Relaxed structures: LaTiNO2

In LaTiNO2, every Ti atom was replaced by Ge, Zr or Hf. Each began in the structure of LaTiNO2, and the atoms and the lattice relaxed within its symmetry.

LaGeNO2 (Pmma), unstable to distortion according to a learned potential, relaxed in PBEsol (VASP):
{"group": "Pmma", "cell": {"a": 5.467, "b": 3.804, "c": 5.466}, "sites": [["Ge", "2f", 0.25, 0.5, 0.2671], ["La", "2e", 0.25, 0, 0.7502], ["N", "2d", 0, 0.5, 0.5], ["O", "2b", 0, 0.5, 0], ["O", "2e", 0.25, 0, 0.2201]]}

LaGeNO2 (Pmma), held on the lattice of LaTiNO2, relaxed in r2SCAN (VASP):
{"group": "Pmma", "cell": {"a": 5.621, "b": 3.855, "c": 5.682}, "sites": [["Ge", "2f", 0.25, 0.5, 0.2759], ["La", "2e", 0.25, 0, 0.7614], ["N", "2d", 0, 0.5, 0.5], ["O", "2b", 0, 0.5, 0], ["O", "2e", 0.25, 0, 0.22]]}

LaGeNO2 (Pmma), held on the lattice of LaTiNO2, relaxed in PBEsol (VASP):
{"group": "Pmma", "cell": {"a": 5.583, "b": 3.827, "c": 5.648}, "sites": [["Ge", "2f", 0.25, 0.5, 0.2733], ["La", "2e", 0.25, 0, 0.7605], ["N", "2d", 0, 0.5, 0.5], ["O", "2b", 0, 0.5, 0], ["O", "2e", 0.25, 0, 0.2163]]}
